Trigonal BaTlAs from first principles

The starting structure is a calculated one from the Alexandria database (agm003161522).

Method
Our DFT code relaxed the cell in r2SCAN, with our DFT code's soft PAW datasets, plane waves to 500 eV, Gaussian smearing of 0.02 eV. That geometry also served for the hybrid HSE06 (our DFT code) and the hybrid HISS+SOC (our DFT code). A copy was also relaxed with PBEsol (our DFT code).

Computing times, on virtual CPUs of a shared AMD EPYC server
Method | k-points | One run
r2SCAN (our DFT code) | 8×8×6 | 47 s on 1 CPU
r2SCAN (GPAW) | 8×8×6 | not given
PBEsol (our DFT code) | 8×8×6 | 31 s on 1 CPU
r2SCAN+D4 (our DFT code) | 8×8×6 | 26 s on 1 CPU
MGGAC (VASP) | 8×8×6 | not given
HSE06 (our DFT code) | 4×4×3 | 43 s on 1 CPU
HISS+SOC (our DFT code) | 4×4×3 | 2.8 min on 2 CPUs
HSE06 (VASP) | 4×4×3 | not given
One run is the wall time to compute the 3-atom cell from scratch, at fixed geometry with those k-points, plus any analysis of its bands, orbitals and charges, which differs between methods. Semilocal runs correct the energies, forces and stresses of HSE06 (our DFT code), HISS+SOC (our DFT code) and HSE06 (VASP) for a coarse k-mesh, and a single run's time leaves them out.

HISS is a doubly range-separated hybrid on PBE, with exact exchange only at middle range. The HSE06 k-mesh is coarse, which can put its gap about 0.1 eV off.

Structure
data_BaTlAs
_symmetry_space_group_name_H-M 'P3m1'
_symmetry_Int_Tables_number 156
_cell_length_a 4.636
_cell_length_b 4.636
_cell_length_c 5.449
_cell_angle_alpha 90
_cell_angle_beta 90
_cell_angle_gamma 120
loop_
_atom_site_label
_atom_site_fract_x
_atom_site_fract_y
_atom_site_fract_z
As1 0.3333 0.6667 0.3284
Ba1 0 0 0.9966
Tl1 0.6667 0.3333 0.5627

Properties
Property | Method and value
Band gap (eV) | r2SCAN gives 1.27, HSE06 gives 1.40, PBEsol gives 0.96, HISS+SOC gives 1.14
Formation energy (eV/atom) | r2SCAN gives −0.865, PBEsol gives −0.711
Volume per atom (Å³) | r2SCAN gives 33.81, PBEsol gives 32.28
Bulk modulus (GPa) | PBEsol gives 35
Harmonic-mean electron mass (m_e) | r2SCAN gives 0.325, HSE06 gives 0.301, PBEsol gives 0.299
Harmonic-mean hole mass (m_e) | r2SCAN gives 0.32, HSE06 gives 0.29, PBEsol gives 0.26, HISS+SOC gives 0.31
Shear modulus (GPa) | PBEsol gives 17
Debye temperature from elasticity (K) | PBEsol gives 159
Highest TO phonon at Γ (cm⁻¹) | PBEsol gives 142

In r2SCAN the gap is nearly direct; the valence edge is mainly As p.

Stability
At 0 K, PBEsol finds no imaginary vibration at the zone centre.